Relaxed structures: ScAlCO

In ScAlCO, every Al atom was replaced by Ga or In. Each began in the structure of ScAlCO, and the atoms and the lattice relaxed within its symmetry.

ScGaCO (R-3m), relaxed in r2SCAN:
{"group": "R-3m", "cell": {"a": 3.289, "c": 30.587}, "sites": [["C", "6c", 0, 0, 0.1199], ["Ga", "6c", 0, 0, 0.2371], ["O", "6c", 0, 0, 0.3008], ["Sc", "3a", 0, 0, 0], ["Sc", "3b", 0, 0, 0.5]]}

ScInCO (R-3m), relaxed in r2SCAN:
{"group": "R-3m", "cell": {"a": 3.426, "c": 32.872}, "sites": [["C", "6c", 0, 0, 0.1256], ["In", "6c", 0, 0, 0.2378], ["O", "6c", 0, 0, 0.3043], ["Sc", "3a", 0, 0, 0], ["Sc", "3b", 0, 0, 0.5]]}

ScInCO (R-3m), relaxed in HSE06:
{"group": "R-3m", "cell": {"a": 3.419, "c": 32.793}, "sites": [["C", "6c", 0, 0, 0.1254], ["In", "6c", 0, 0, 0.2378], ["O", "6c", 0, 0, 0.3042], ["Sc", "3a", 0, 0, 0], ["Sc", "3b", 0, 0, 0.5]]}

ScGaCO (R-3m), held on the lattice of ScAlCO, relaxed in HSE06:
{"group": "R-3m", "cell": {"a": 3.265, "c": 30.028}, "sites": [["C", "6c", 0, 0, 0.12], ["Ga", "6c", 0, 0, 0.2371], ["O", "6c", 0, 0, 0.3011], ["Sc", "3a", 0, 0, 0], ["Sc", "3b", 0, 0, 0.5]]}
